Relaxed structures from a DFT study of F on O's site in Al2O3 (R-3c)

They can include metastable forms and reference structures, such as a clean host or a free molecule. Learned potentials proposed many of the starting structures, and made any amorphous part.

A periodic cell (Al32FO47, charge +1), relaxed in r2SCAN:
80
Lattice="-4.7595 -8.2436 0 -9.5189 0 0 -4.7595 -2.7479 -8.6638" pbc="T T T"
Al -14.266 -8.232 -8.427
Al -9.52 -8.243 -8.421
Al -11.894 -4.119 -8.416
Al -7.157 -4.128 -8.44
O -13.363 -9.61 -7.581
O -8.588 -9.63 -7.558
O -11.166 -8.363 -7.574
O -15.927 -8.321 -7.609
O -8.788 -6.759 -7.584
O -13.544 -6.745 -7.576
O -10.977 -5.495 -7.58
O -6.208 -5.47 -7.576
O -13.537 -4.203 -7.552
O -8.795 -4.237 -7.583
O -11.172 -2.622 -7.572
O -6.45 -2.636 -7.598
Al -4.841 -2.74 -6.813
Al -11.892 -6.869 -6.741
Al -7.136 -6.834 -6.746
Al -9.51 -2.752 -6.745
Al -11.908 -9.61 -6.256
Al -16.585 -9.525 -6.34
Al -9.522 -5.502 -6.262
Al -14.263 -5.492 -6.248
O -10.205 -9.765 -5.425
O -15.01 -9.727 -5.422
O -12.625 -8.134 -5.411
O -7.855 -8.145 -5.427
O -15.196 -6.863 -5.419
O -10.436 -6.879 -5.413
O -12.615 -5.597 -5.406
O -7.866 -5.61 -5.421
O -10.252 -4.015 -5.411
O -5.447 -3.978 -5.405
F -12.717 -2.749 -5.424
O -8.056 -2.749 -5.416
Al -14.281 -8.241 -4.57
Al -9.503 -8.25 -4.584
Al -7.151 -4.133 -4.576
Al -11.826 -4.216 -4.492
Al -11.895 -6.907 -4.086
Al -7.132 -6.873 -4.091
Al -9.509 -2.745 -4.089
Al -4.846 -2.757 -4.014
O -10.968 -8.271 -3.256
O -6.218 -8.247 -3.252
O -8.784 -6.997 -3.256
O -6.407 -5.378 -3.258
O -8.605 -4.132 -3.252
O -3.829 -4.11 -3.276
O -11.172 -2.875 -3.263
O -4.018 -1.295 -3.28
O -13.547 -6.983 -3.249
O -11.168 -5.419 -3.224
O -6.453 -2.862 -3.232
O -8.795 -1.262 -3.249
Al -9.508 -5.51 -2.405
Al -4.76 -5.499 -2.412
Al -7.159 -1.369 -2.392
Al -2.375 -1.379 -2.416
Al -14.288 -8.243 -1.927
Al -9.521 -8.25 -1.929
Al -11.894 -4.12 -1.891
Al -7.151 -4.12 -1.915
O -12.633 -8.355 -1.083
O -7.874 -8.363 -1.098
O -10.242 -6.763 -1.087
O -5.489 -6.76 -1.077
O -12.827 -5.496 -1.085
O -8.061 -5.497 -1.085
O -10.242 -4.231 -1.082
O -5.489 -4.234 -1.092
O -7.875 -2.631 -1.07
O -3.115 -2.639 -1.086
O -10.443 -1.376 -1.084
O -5.684 -1.375 -1.085
Al -11.895 -6.873 -0.278
Al -7.15 -6.873 -0.253
Al -4.769 -2.751 -0.242
Al -9.521 -2.744 -0.238

A periodic cell (Al32FO47, charge -1), relaxed in r2SCAN:
80
Lattice="-4.7595 -8.2436 0 -9.5189 0 0 -4.7595 -2.7479 -8.6638" pbc="T T T"
Al -14.276 -8.253 -8.438
Al -9.522 -8.246 -8.428
Al -11.922 -4.125 -8.424
Al -7.142 -4.118 -8.435
O -13.589 -4.296 -7.652
O -13.335 -9.625 -7.609
O -8.59 -9.612 -7.578
O -11.164 -8.358 -7.585
O -15.938 -8.326 -7.604
O -13.56 -6.787 -7.586
O -8.82 -6.743 -7.601
O -11.002 -5.495 -7.576
O -6.247 -5.511 -7.603
O -8.806 -4.226 -7.582
O -11.174 -2.619 -7.585
O -6.393 -2.641 -7.572
Al -7.179 -6.837 -6.751
Al -11.917 -6.89 -6.736
Al -4.701 -2.825 -6.703
Al -9.51 -2.727 -6.743
Al -11.884 -9.642 -6.26
Al -16.609 -9.519 -6.308
Al -14.308 -5.504 -6.277
Al -9.564 -5.476 -6.253
O -14.89 -9.667 -5.502
O -7.906 -8.05 -5.46
O -10.243 -9.727 -5.395
O -12.605 -8.148 -5.42
O -15.22 -6.87 -5.423
O -10.452 -6.862 -5.416
O -12.663 -5.667 -5.428
O -7.919 -5.597 -5.421
O -5.621 -4.086 -5.434
O -10.312 -3.97 -5.425
O -8.073 -2.761 -5.417
Al -12.116 -3.986 -4.834
F -12.193 -2.013 -4.757
Al -14.256 -8.232 -4.59
Al -9.534 -8.235 -4.56
Al -7.197 -4.14 -4.571
Al -7.151 -6.874 -4.107
Al -11.899 -6.835 -4.089
Al -9.55 -2.754 -4.082
Al -4.821 -2.77 -4.127
O -6.232 -8.251 -3.265
O -13.566 -6.979 -3.258
O -8.608 -4.14 -3.259
O -3.851 -4.101 -3.265
O -6.441 -2.867 -3.254
O -8.797 -1.256 -3.254
O -11.007 -8.231 -3.242
O -8.796 -6.986 -3.249
O -11.174 -5.414 -3.224
O -6.426 -5.399 -3.244
O -4.121 -1.255 -3.181
O -11.055 -2.888 -3.083
Al -9.538 -5.507 -2.416
Al -4.764 -5.489 -2.419
Al -7.155 -1.376 -2.413
Al -2.398 -1.399 -2.429
Al -11.878 -4.134 -1.986
Al -14.301 -8.252 -1.936
Al -9.533 -8.257 -1.915
Al -7.152 -4.132 -1.936
O -12.646 -8.357 -1.085
O -7.874 -8.357 -1.079
O -10.254 -6.78 -1.073
O -5.491 -6.759 -1.089
O -12.831 -5.495 -1.098
O -8.058 -5.508 -1.093
O -10.243 -4.273 -1.066
O -5.503 -4.236 -1.091
O -7.884 -2.652 -1.106
O -3.124 -2.647 -1.087
O -10.454 -1.359 -1.072
O -5.714 -1.377 -1.064
Al -11.914 -6.868 -0.261
Al -9.541 -2.767 -0.27
Al -7.135 -6.878 -0.243
Al -4.766 -2.75 -0.249

A periodic cell (Al32FO47, atomic moments summing to 0.6 μB), relaxed in r2SCAN:
80
Lattice="-4.7595 -8.2436 0 -9.5189 0 0 -4.7595 -2.7479 -8.6638" pbc="T T T"
Al -14.266 -8.231 -8.428
Al -9.517 -8.236 -8.426
Al -11.892 -4.117 -8.415
Al -7.153 -4.125 -8.445
O -13.358 -9.608 -7.587
O -8.583 -9.62 -7.573
O -11.165 -8.358 -7.584
O -15.922 -8.32 -7.605
O -8.786 -6.752 -7.59
O -13.544 -6.743 -7.58
O -10.974 -5.493 -7.582
O -6.208 -5.471 -7.584
O -13.539 -4.206 -7.565
O -8.792 -4.233 -7.591
O -11.161 -2.616 -7.586
O -6.447 -2.632 -7.604
Al -4.835 -2.735 -6.818
Al -11.891 -6.869 -6.745
Al -7.134 -6.831 -6.749
Al -9.506 -2.75 -6.75
Al -11.906 -9.606 -6.257
Al -16.586 -9.523 -6.338
Al -9.517 -5.499 -6.264
Al -14.261 -5.487 -6.249
O -10.212 -9.756 -5.428
O -14.998 -9.721 -5.426
O -12.623 -8.13 -5.415
O -7.852 -8.129 -5.429
O -15.193 -6.859 -5.42
O -10.433 -6.876 -5.418
O -12.612 -5.606 -5.409
O -7.865 -5.606 -5.425
O -10.238 -4.013 -5.414
O -5.453 -3.98 -5.411
F -12.686 -2.74 -5.417
O -8.054 -2.746 -5.422
Al -14.276 -8.237 -4.577
Al -9.503 -8.25 -4.59
Al -7.148 -4.13 -4.583
Al -11.826 -4.211 -4.504
Al -11.892 -6.903 -4.09
Al -7.131 -6.868 -4.093
Al -9.506 -2.743 -4.093
Al -4.835 -2.758 -4.024
O -10.968 -8.264 -3.255
O -6.214 -8.244 -3.256
O -13.546 -6.984 -3.251
O -8.783 -6.992 -3.258
O -6.407 -5.378 -3.256
O -8.6 -4.127 -3.253
O -3.825 -4.114 -3.267
O -11.159 -2.874 -3.254
O -8.793 -1.259 -3.25
O -4.02 -1.284 -3.276
O -11.164 -5.416 -3.229
O -6.449 -2.861 -3.236
Al -9.505 -5.505 -2.411
Al -4.759 -5.499 -2.415
Al -7.154 -1.367 -2.397
Al -2.374 -1.379 -2.423
Al -14.285 -8.242 -1.93
Al -9.518 -8.247 -1.931
Al -11.893 -4.118 -1.897
Al -7.146 -4.12 -1.92
O -12.631 -8.355 -1.088
O -7.87 -8.358 -1.1
O -10.24 -6.757 -1.09
O -5.488 -6.757 -1.084
O -12.821 -5.494 -1.087
O -8.059 -5.494 -1.088
O -10.241 -4.231 -1.083
O -5.487 -4.232 -1.092
O -7.871 -2.631 -1.075
O -3.111 -2.634 -1.09
O -10.442 -1.372 -1.089
O -5.683 -1.373 -1.088
Al -11.894 -6.873 -0.282
Al -7.147 -6.867 -0.257
Al -9.519 -2.742 -0.244
Al -4.765 -2.746 -0.248

A periodic cell (Al76FO113, charge +1), relaxed in r2SCAN:
190
Lattice="7.1392 9.6176 4.3319 11.8987 -1.3739 -4.3319 -4.7595 10.9915 -4.3319" pbc="T T T"
O 7.881 8.163 -7.554
O 5.452 9.728 -7.596
O 8.071 10.977 -7.556
Al 7.057 9.624 -6.813
Al 4.749 10.997 -6.256
Al 9.593 11.082 -6.34
Al 7.151 6.874 -6.249
O 8.789 4.239 -5.414
O 6.223 5.505 -5.412
O 10.978 5.495 -5.41
O 4.036 6.761 -5.422
O 8.802 6.773 -5.404
O 1.653 8.356 -5.415
O 6.455 8.392 -5.405
O 11.166 8.351 -5.41
O 3.847 9.617 -5.414
F 8.718 9.617 -5.417
O 6.456 10.843 -5.423
O 1.655 10.879 -5.413
O 11.167 10.886 -5.419
O 4.037 12.472 -5.407
O 8.803 12.461 -5.423
O 6.223 13.728 -5.416
O 10.979 13.739 -5.419
O 8.79 14.995 -5.414
Al 7.137 4.122 -4.572
Al 11.904 4.119 -4.574
Al 0.001 8.241 -4.575
Al 4.748 8.236 -4.574
Al 2.381 12.364 -4.57
Al 7.152 12.36 -4.579
Al 11.906 12.372 -4.568
Al 9.515 16.484 -4.573
Al 9.593 8.153 -4.489
Al 11.902 1.375 -4.092
Al 4.761 5.497 -4.091
Al 9.521 5.463 -4.086
Al -2.372 9.622 -4.092
Al 2.378 9.617 -4.089
Al 11.91 9.623 -4.089
Al 4.766 13.736 -4.086
Al 9.529 13.739 -4.089
Al 11.882 17.851 -4.107
Al 7.054 9.611 -4.014
O 5.685 4.126 -3.251
O 3.11 5.385 -3.252
O 5.496 6.991 -3.259
O 3.298 8.24 -3.25
O 8.07 8.259 -3.274
O 10.249 9.492 -3.259
O 7.882 11.071 -3.275
O 5.69 12.349 -3.256
O 10.443 12.362 -3.252
O 7.874 13.611 -3.255
O -1.647 13.656 -3.272
O 10.243 17.748 -3.251
O 8.057 0.004 -3.248
O 10.256 1.25 -3.239
O 7.871 2.859 -3.248
O 12.631 2.856 -3.248
O 10.446 4.107 -3.245
O 7.872 5.386 -3.249
O 12.63 5.378 -3.247
O 0.728 6.981 -3.249
O 10.251 6.952 -3.225
O -1.457 8.249 -3.245
O 12.817 8.241 -3.246
O 0.727 9.506 -3.248
O 5.45 9.508 -3.232
O -1.649 11.117 -3.238
O 3.102 11.104 -3.246
O 12.628 11.106 -3.249
O 0.92 12.371 -3.249
O 3.112 13.626 -3.247
O 12.631 13.632 -3.249
O 5.492 15.221 -3.246
O 10.253 15.226 -3.25
O 15.013 15.241 -3.242
O 8.062 16.482 -3.248
O 12.83 16.505 -3.24
Al 9.519 2.74 -2.404
Al 4.762 2.752 -2.414
Al 14.281 2.779 -2.41
Al -2.371 6.87 -2.407
Al 2.378 6.867 -2.409
Al 7.141 6.868 -2.405
Al 11.911 6.86 -2.394
Al 0.012 10.989 -2.407
Al 4.742 11.004 -2.39
Al 9.527 10.988 -2.405
Al 14.279 10.995 -2.406
Al 2.385 15.115 -2.407
Al 7.143 15.106 -2.408
Al 11.906 15.118 -2.408
Al 9.518 19.235 -2.409
Al 4.764 -0.001 -1.927
Al 2.383 4.123 -1.929
Al 7.144 4.122 -1.924
Al 11.897 4.119 -1.922
Al 0.005 8.239 -1.929
Al 4.748 8.242 -1.917
Al 9.525 8.246 -1.887
Al 14.277 8.246 -1.926
Al 2.376 12.372 -1.923
Al 7.137 12.365 -1.924
Al 11.899 12.368 -1.924
Al 16.659 12.368 -1.926
Al 0.006 16.489 -1.927
Al 4.76 16.489 -1.921
Al 9.517 16.486 -1.927
O 4.037 1.486 -1.088
O 1.459 2.744 -1.083
O 6.222 2.748 -1.084
O -0.729 4.007 -1.08
O 4.036 4.013 -1.089
O 8.796 4.004 -1.082
O 1.653 5.606 -1.084
O 6.413 5.61 -1.086
O 11.172 5.602 -1.077
O 15.929 5.606 -1.083
O 3.838 6.87 -1.084
O 8.598 6.872 -1.082
O 13.357 6.869 -1.082
O 1.651 8.133 -1.082
O 6.413 8.139 -1.094
O 11.174 8.131 -1.077
O 15.927 8.132 -1.089
O 4.027 9.731 -1.076
O 8.787 9.728 -1.083
O 13.55 9.731 -1.083
O 1.452 10.993 -1.082
O 6.218 10.99 -1.088
O 10.977 10.988 -1.088
O 15.736 10.996 -1.083
O 8.789 12.248 -1.091
O 4.029 12.257 -1.082
O 13.548 12.256 -1.082
O 6.41 13.849 -1.084
O 1.654 13.856 -1.082
O 11.174 13.855 -1.084
O 3.839 15.117 -1.079
O 8.599 15.11 -1.086
O 1.652 16.38 -1.081
O 6.411 16.374 -1.084
O 4.029 17.979 -1.075
O 6.219 19.239 -1.078
Al 2.387 1.371 -0.279
Al 4.762 5.499 -0.244
Al 9.52 5.49 -0.236
Al 2.378 9.618 -0.238
Al 7.136 9.62 -0.235
Al 11.903 9.619 -0.238
Al 16.647 9.622 -0.25
Al 4.76 13.742 -0.239
Al 9.521 13.737 -0.244
Al 2.378 17.862 -0.241
Al 4.773 2.757 0.228
Al 2.379 6.873 0.237
Al 7.139 6.87 0.241
Al 11.9 6.866 0.249
Al 4.756 10.994 0.247
Al 9.521 10.991 0.241
Al 14.277 10.994 0.242
Al 2.385 15.121 0.244
Al 7.143 15.113 0.239
O 5.494 4.238 1.081
O 3.307 5.506 1.079
O 8.064 5.499 1.084
O 5.491 6.762 1.082
O 10.248 6.757 1.086
O 3.106 8.357 1.081
O 7.869 8.354 1.082
O 12.627 8.353 1.085
O 5.679 9.619 1.083
O 10.44 9.618 1.083
O 3.106 10.883 1.085
O 7.869 10.882 1.084
O 12.627 10.882 1.082
O 5.489 12.477 1.085
O 10.248 12.476 1.08
O 3.302 13.745 1.085
O 8.063 13.737 1.081
O 5.492 15.002 1.083
Al 4.756 8.245 1.92
Al 9.521 8.243 1.925
Al 7.139 12.366 1.924
Al 7.136 9.617 2.401
O 8.788 9.507 3.249
O 6.219 8.247 3.255
O 6.413 11.098 3.26

A periodic cell (Al76FO113, charge -1), relaxed in r2SCAN:
190
Lattice="7.1392 9.6176 4.3319 11.8987 -1.3739 -4.3319 -4.7595 10.9915 -4.3319" pbc="T T T"
O 7.833 8.076 -7.648
O 5.512 9.725 -7.569
O 8.089 11.003 -7.561
Al 7.206 9.546 -6.691
Al 7.109 6.857 -6.265
Al 4.779 10.973 -6.254
Al 9.595 11.112 -6.308
O 11.315 10.953 -5.504
O 8.775 12.574 -5.455
O 8.792 4.213 -5.412
O 6.201 5.477 -5.419
O 10.974 5.499 -5.415
O 3.992 6.731 -5.405
O 8.763 6.699 -5.425
O 6.268 8.277 -5.434
O 1.642 8.355 -5.409
O 11.116 8.398 -5.417
O 3.818 9.619 -5.409
O 1.646 10.883 -5.413
O 6.416 10.886 -5.39
O 4.034 12.472 -5.422
O 6.215 13.74 -5.412
O 10.985 13.759 -5.415
O 8.791 15.039 -5.422
Al 9.298 8.389 -4.839
F 9.252 10.345 -4.781
Al 7.144 4.118 -4.577
Al 11.89 4.126 -4.571
Al -0.008 8.245 -4.564
Al 4.697 8.219 -4.565
Al 2.387 12.368 -4.579
Al 7.145 12.372 -4.558
Al 11.927 12.381 -4.577
Al 9.526 16.497 -4.57
Al 11.903 1.37 -4.081
Al 4.752 5.486 -4.092
Al 9.525 5.534 -4.078
Al -2.392 9.62 -4.086
Al 2.364 9.626 -4.088
Al 7.075 9.592 -4.118
Al 11.882 9.607 -4.074
Al 4.759 13.744 -4.096
Al 9.518 13.745 -4.102
Al 11.91 17.862 -4.08
O 12.623 2.873 -3.261
O 5.679 4.116 -3.253
O 10.437 4.123 -3.251
O 7.859 5.386 -3.252
O 12.835 8.234 -3.252
O 8.058 8.264 -3.261
O -1.643 11.129 -3.25
O 0.945 12.371 -3.277
O 10.439 12.361 -3.26
O 3.114 13.631 -3.255
O 12.629 13.624 -3.251
O -1.64 13.676 -3.274
O 10.239 15.221 -3.251
O 15 15.2 -3.256
O 12.802 16.457 -3.267
O 8.069 -0.003 -3.247
O 10.254 1.26 -3.243
O 7.869 2.855 -3.249
O 3.1 5.383 -3.247
O 12.627 5.386 -3.248
O 10.257 6.949 -3.212
O 0.714 6.985 -3.246
O 5.469 6.968 -3.233
O -1.472 8.249 -3.241
O 3.276 8.242 -3.245
O 0.717 9.512 -3.241
O 5.454 9.496 -3.245
O 3.109 11.104 -3.248
O 7.794 11.112 -3.187
O 12.639 11.106 -3.25
O 5.662 12.38 -3.24
O 7.867 13.636 -3.249
O 5.488 15.226 -3.249
O 8.06 16.491 -3.241
O 10.251 17.75 -3.242
O 10.374 9.485 -3.074
Al 4.759 2.746 -2.414
Al 9.521 2.748 -2.407
Al 14.269 2.797 -2.411
Al -2.395 6.855 -2.4
Al 2.36 6.869 -2.404
Al 7.141 6.88 -2.414
Al 11.892 6.871 -2.405
Al 0.018 11.015 -2.404
Al 4.756 10.994 -2.402
Al 9.51 10.969 -2.428
Al 14.279 10.989 -2.403
Al 2.387 15.113 -2.411
Al 7.135 15.112 -2.405
Al 11.884 15.102 -2.407
Al 9.521 19.237 -2.401
Al 9.554 8.233 -1.981
Al 4.759 -0.001 -1.927
Al 2.38 4.124 -1.928
Al 7.141 4.127 -1.932
Al 11.892 4.126 -1.925
Al 4.753 8.242 -1.923
Al 14.28 8.24 -1.924
Al -0.028 8.265 -1.909
Al 2.381 12.365 -1.926
Al 7.132 12.358 -1.915
Al 11.894 12.352 -1.927
Al 16.66 12.356 -1.92
Al 0.007 16.494 -1.93
Al 4.765 16.486 -1.931
Al 9.502 16.482 -1.926
O 4.032 1.491 -1.085
O 1.458 2.751 -1.084
O 6.221 2.753 -1.091
O -0.727 4.007 -1.08
O 4.035 4.019 -1.09
O 8.789 4.015 -1.086
O 1.645 5.608 -1.084
O 6.409 5.609 -1.085
O 11.179 5.595 -1.067
O 15.933 5.61 -1.085
O 3.826 6.874 -1.083
O 8.594 6.874 -1.091
O 13.366 6.87 -1.078
O 1.634 8.135 -1.08
O 6.407 8.133 -1.084
O 15.932 8.131 -1.077
O 4.024 9.724 -1.079
O 8.79 9.722 -1.078
O 13.549 9.725 -1.082
O 1.473 10.975 -1.086
O 6.202 10.99 -1.067
O 15.741 10.982 -1.078
O 13.552 12.25 -1.083
O 4.027 12.253 -1.078
O 8.787 12.256 -1.077
O 6.408 13.849 -1.08
O 11.161 13.838 -1.087
O 1.679 13.862 -1.085
O 3.848 15.114 -1.087
O 8.586 15.108 -1.079
O 1.656 16.371 -1.096
O 6.409 16.377 -1.078
O 4.036 17.967 -1.097
O 6.213 19.239 -1.075
O 11.185 8.105 -1.046
O 10.983 11.012 -1.047
Al 2.379 1.377 -0.254
Al 2.379 17.845 -0.26
Al 4.76 5.504 -0.246
Al 9.521 5.504 -0.248
Al 2.378 9.616 -0.235
Al 7.146 9.616 -0.247
Al 11.893 9.612 -0.246
Al 16.669 9.609 -0.231
Al 4.76 13.737 -0.239
Al 9.513 13.735 -0.24
Al 4.775 2.759 0.228
Al 2.373 6.877 0.24
Al 7.147 6.87 0.232
Al 11.9 6.871 0.243
Al 4.761 10.986 0.244
Al 9.52 10.989 0.229
Al 14.28 10.986 0.241
Al 2.387 15.104 0.238
Al 7.133 15.113 0.243
O 5.494 4.238 1.077
O 3.306 5.512 1.077
O 8.064 5.494 1.077
O 5.493 6.761 1.076
O 10.249 6.754 1.087
O 3.115 8.352 1.084
O 7.868 8.354 1.083
O 12.633 8.355 1.093
O 5.684 9.616 1.087
O 10.442 9.618 1.09
O 3.115 10.878 1.09
O 7.869 10.879 1.086
O 12.632 10.876 1.087
O 5.488 12.473 1.087
O 10.242 12.477 1.09
O 3.307 13.732 1.084
O 8.055 13.74 1.086
O 5.487 14.998 1.086
Al 4.763 8.243 1.928
Al 9.52 8.239 1.923
Al 7.139 12.363 1.929
Al 7.139 9.613 2.406
O 6.212 8.237 3.238
O 8.79 9.505 3.251
O 6.418 11.099 3.254

A periodic cell (Al32FO47, charge +1), relaxed in HSE06:
80
Lattice="-4.7595 -8.2436 0 -9.5189 0 0 -4.7595 -2.7479 -8.6638" pbc="T T T"
Al -14.266 -8.232 -8.427
Al -9.52 -8.243 -8.421
Al -11.894 -4.119 -8.416
Al -7.157 -4.128 -8.44
O -13.363 -9.61 -7.581
O -8.588 -9.63 -7.558
O -11.166 -8.363 -7.574
O -15.927 -8.321 -7.609
O -8.788 -6.759 -7.584
O -13.544 -6.745 -7.576
O -10.977 -5.495 -7.58
O -6.208 -5.47 -7.576
O -13.537 -4.203 -7.552
O -8.795 -4.237 -7.583
O -11.172 -2.622 -7.572
O -6.45 -2.636 -7.598
Al -4.841 -2.74 -6.813
Al -11.892 -6.869 -6.741
Al -7.136 -6.834 -6.746
Al -9.51 -2.752 -6.745
Al -11.908 -9.61 -6.256
Al -16.585 -9.525 -6.34
Al -9.522 -5.502 -6.262
Al -14.263 -5.492 -6.248
O -10.205 -9.765 -5.425
O -15.01 -9.727 -5.422
O -12.625 -8.134 -5.411
O -7.855 -8.145 -5.427
O -15.196 -6.863 -5.419
O -10.436 -6.879 -5.413
O -12.615 -5.597 -5.406
O -7.866 -5.61 -5.421
O -10.252 -4.015 -5.411
O -5.447 -3.978 -5.405
F -12.717 -2.749 -5.424
O -8.056 -2.749 -5.416
Al -14.281 -8.241 -4.57
Al -9.503 -8.25 -4.584
Al -7.151 -4.133 -4.576
Al -11.826 -4.216 -4.492
Al -11.895 -6.907 -4.086
Al -7.132 -6.873 -4.091
Al -9.509 -2.745 -4.089
Al -4.846 -2.757 -4.014
O -10.968 -8.271 -3.256
O -6.218 -8.247 -3.252
O -8.784 -6.997 -3.256
O -6.407 -5.378 -3.258
O -8.605 -4.132 -3.252
O -3.829 -4.11 -3.276
O -11.172 -2.875 -3.263
O -4.018 -1.295 -3.28
O -13.547 -6.983 -3.249
O -11.168 -5.419 -3.224
O -6.453 -2.862 -3.232
O -8.795 -1.262 -3.249
Al -9.508 -5.51 -2.405
Al -4.76 -5.499 -2.412
Al -7.159 -1.369 -2.392
Al -2.375 -1.379 -2.416
Al -14.288 -8.243 -1.927
Al -9.521 -8.25 -1.929
Al -11.894 -4.12 -1.891
Al -7.151 -4.12 -1.915
O -12.633 -8.355 -1.083
O -7.874 -8.363 -1.098
O -10.242 -6.763 -1.087
O -5.489 -6.76 -1.077
O -12.827 -5.496 -1.085
O -8.061 -5.497 -1.085
O -10.242 -4.231 -1.082
O -5.489 -4.234 -1.092
O -7.875 -2.631 -1.07
O -3.115 -2.639 -1.086
O -10.443 -1.376 -1.084
O -5.684 -1.375 -1.085
Al -11.895 -6.873 -0.278
Al -7.15 -6.873 -0.253
Al -4.769 -2.751 -0.242
Al -9.521 -2.744 -0.238

A periodic cell (Al32FO47, charge -1), relaxed in HSE06:
80
Lattice="-4.7595 -8.2436 0 -9.5189 0 0 -4.7595 -2.7479 -8.6638" pbc="T T T"
Al -14.275 -8.25 -8.433
Al -9.525 -8.247 -8.43
Al -11.92 -4.125 -8.422
Al -7.143 -4.116 -8.431
O -13.59 -4.298 -7.65
O -13.335 -9.625 -7.608
O -8.583 -9.606 -7.576
O -11.164 -8.36 -7.585
O -15.943 -8.323 -7.606
O -13.562 -6.781 -7.584
O -8.82 -6.745 -7.602
O -11.003 -5.498 -7.576
O -6.241 -5.508 -7.604
O -8.808 -4.226 -7.583
O -11.179 -2.615 -7.583
O -6.392 -2.64 -7.57
Al -7.179 -6.83 -6.752
Al -11.917 -6.894 -6.736
Al -4.698 -2.821 -6.704
Al -9.512 -2.728 -6.743
Al -11.882 -9.641 -6.259
Al -16.6 -9.512 -6.309
Al -14.311 -5.506 -6.27
Al -9.565 -5.476 -6.255
O -14.88 -9.662 -5.508
O -7.905 -8.047 -5.464
O -10.243 -9.73 -5.392
O -12.602 -8.147 -5.418
O -15.223 -6.873 -5.422
O -10.452 -6.863 -5.416
O -12.661 -5.67 -5.428
O -7.922 -5.599 -5.42
O -5.623 -4.082 -5.435
O -10.315 -3.972 -5.426
O -8.075 -2.76 -5.418
Al -12.122 -3.985 -4.845
F -12.191 -2.018 -4.775
Al -14.253 -8.231 -4.589
Al -9.531 -8.235 -4.559
Al -7.2 -4.141 -4.575
Al -7.151 -6.875 -4.105
Al -11.895 -6.835 -4.085
Al -9.556 -2.753 -4.085
Al -4.826 -2.771 -4.12
O -6.231 -8.252 -3.264
O -13.564 -6.979 -3.258
O -8.609 -4.138 -3.261
O -3.849 -4.107 -3.267
O -6.445 -2.87 -3.251
O -8.797 -1.256 -3.254
O -11.003 -8.234 -3.243
O -8.796 -6.987 -3.247
O -11.176 -5.413 -3.221
O -6.428 -5.396 -3.244
O -4.119 -1.254 -3.181
O -11.057 -2.888 -3.083
Al -9.541 -5.506 -2.418
Al -4.767 -5.494 -2.417
Al -7.154 -1.374 -2.413
Al -2.397 -1.401 -2.432
Al -11.875 -4.133 -1.987
Al -14.299 -8.252 -1.936
Al -9.535 -8.257 -1.914
Al -7.156 -4.136 -1.933
O -12.646 -8.361 -1.083
O -7.873 -8.361 -1.08
O -10.249 -6.778 -1.069
O -5.492 -6.763 -1.087
O -12.832 -5.492 -1.097
O -8.063 -5.512 -1.092
O -10.241 -4.274 -1.064
O -5.503 -4.236 -1.094
O -7.882 -2.651 -1.106
O -3.124 -2.644 -1.085
O -10.457 -1.356 -1.07
O -5.714 -1.38 -1.064
Al -11.913 -6.869 -0.266
Al -9.54 -2.765 -0.274
Al -7.136 -6.88 -0.242
Al -4.766 -2.752 -0.248

A periodic cell (Al32FO47, net moment 1 μB), relaxed in HSE06:
80
Lattice="-4.7595 -8.2436 0 -9.5189 0 0 -4.7595 -2.7479 -8.6638" pbc="T T T"
Al -14.266 -8.231 -8.429
Al -9.519 -8.236 -8.426
Al -11.894 -4.115 -8.415
Al -7.153 -4.125 -8.443
O -13.357 -9.607 -7.588
O -8.584 -9.618 -7.578
O -11.168 -8.357 -7.583
O -15.922 -8.319 -7.607
O -13.544 -6.742 -7.582
O -8.786 -6.749 -7.592
O -10.972 -5.492 -7.584
O -6.207 -5.473 -7.586
O -13.543 -4.207 -7.568
O -8.793 -4.233 -7.59
O -11.16 -2.613 -7.589
O -6.447 -2.63 -7.606
Al -4.836 -2.733 -6.818
Al -11.891 -6.867 -6.746
Al -7.134 -6.831 -6.748
Al -9.508 -2.75 -6.749
Al -11.908 -9.607 -6.257
Al -16.584 -9.522 -6.338
Al -9.516 -5.5 -6.264
Al -14.259 -5.485 -6.249
O -10.215 -9.756 -5.427
O -14.993 -9.72 -5.428
O -12.623 -8.13 -5.416
O -7.851 -8.128 -5.431
O -15.194 -6.858 -5.42
O -10.435 -6.877 -5.418
O -12.609 -5.61 -5.408
O -7.863 -5.607 -5.425
O -10.234 -4.016 -5.411
O -5.456 -3.981 -5.412
F -12.675 -2.741 -5.416
O -8.058 -2.746 -5.42
Al -9.5 -8.25 -4.59
Al -14.276 -8.235 -4.577
Al -7.15 -4.129 -4.582
Al -11.824 -4.212 -4.504
Al -11.893 -6.905 -4.09
Al -7.132 -6.871 -4.095
Al -9.508 -2.742 -4.093
Al -4.836 -2.761 -4.023
O -10.966 -8.262 -3.254
O -6.213 -8.244 -3.256
O -8.783 -6.992 -3.257
O -6.411 -5.379 -3.256
O -8.6 -4.127 -3.252
O -3.824 -4.116 -3.263
O -8.794 -1.258 -3.251
O -4.025 -1.284 -3.273
O -13.546 -6.984 -3.249
O -11.164 -5.413 -3.232
O -11.158 -2.878 -3.249
O -6.447 -2.861 -3.234
Al -9.506 -5.506 -2.411
Al -4.761 -5.5 -2.415
Al -7.154 -1.367 -2.397
Al -2.375 -1.378 -2.425
Al -14.285 -8.243 -1.931
Al -9.518 -8.247 -1.93
Al -11.893 -4.119 -1.895
Al -7.146 -4.119 -1.92
O -12.629 -8.355 -1.089
O -7.869 -8.36 -1.099
O -10.24 -6.756 -1.092
O -5.488 -6.758 -1.085
O -12.824 -5.495 -1.088
O -8.061 -5.494 -1.088
O -10.239 -4.232 -1.083
O -5.487 -4.233 -1.091
O -7.871 -2.631 -1.077
O -3.108 -2.634 -1.087
O -10.446 -1.373 -1.089
O -5.684 -1.373 -1.087
Al -11.893 -6.871 -0.282
Al -7.146 -6.868 -0.256
Al -9.518 -2.741 -0.245
Al -4.765 -2.746 -0.247
